Relaxed structures: Ni4InGaAl2

In Ni4InGaAl2, every Al atom was replaced by Zn or Sn. Each began in the structure of Ni4InGaAl2, and the atoms and the lattice relaxed within its symmetry.

Ni4InGaSn2 (Pmmm), held on the lattice of Ni4InGaAl2, relaxed in PBEsol (VASP):
{"group": "Pmmm", "cell": {"a": 2.896, "b": 5.864, "c": 5.925}, "sites": [["Ga", "1c", 0, 0, 0.5], ["In", "1g", 0, 0.5, 0.5], ["Ni", "4v", 0.5, 0.2291, 0.2666], ["Sn", "1a", 0, 0, 0], ["Sn", "1e", 0, 0.5, 0]]}
